Monoclinic TaWS2Se2 from first principles

TaWS2Se2 was built from NbWS2Se2 (Pm; itself made from WS2 by substitution) by replacing Nb by Ta.

How was it computed?
The geometry is from PBE+D3(BJ) (VASP, 450 eV cutoff) under symmetry constraints.

Computing times, on virtual CPUs of a shared server
Method | k-points | One run
PBE+D3(BJ) (VASP) | 6×10×3 | 3.2 min on 4 CPUs
rSCAN (VASP) | 6×10×3 | 4.5 min on 8 CPUs
One run is the wall time to compute the 12-atom cell from scratch, at fixed geometry with those k-points, plus any analysis of its bands, orbitals and charges, which differs between methods.

The density of states is a broadened average over interpolated bands, and can be 20% or more from the value at the Fermi level itself. The formation energy's elemental references include the S8 molecule.

Where are the atoms?
The crystal is monoclinic (Pm). Its primitive cell in extended XYZ format, in Å:
12
Lattice="0 -0.0002 -5.6905 -3.2864 0 0 0 12.4429 0.0013" pbc="T T T"
S 0 7.734 -1.9
S 0 10.802 -1.901
S -1.643 7.765 -4.747
S 0 4.727 -3.791
Se -1.643 1.448 -0.943
Se -1.643 4.902 -0.942
Se 0 1.421 -3.785
Se -1.643 10.963 -4.748
Ta 0 3.178 -1.908
Ta -1.643 3.177 -4.72
W -1.643 9.27 -0.972
W 0 9.27 -3.779

What does the calculation predict?
Property | PBE+D3(BJ)
Formation energy (eV/atom) | −0.839
Volume per atom (Å³) | 19.39
Density of states within 0.4 eV of E_F (states/eV per atom) | 0.35

It has no band gap in PBE+D3(BJ), and the states at the Fermi level are mainly Ta d.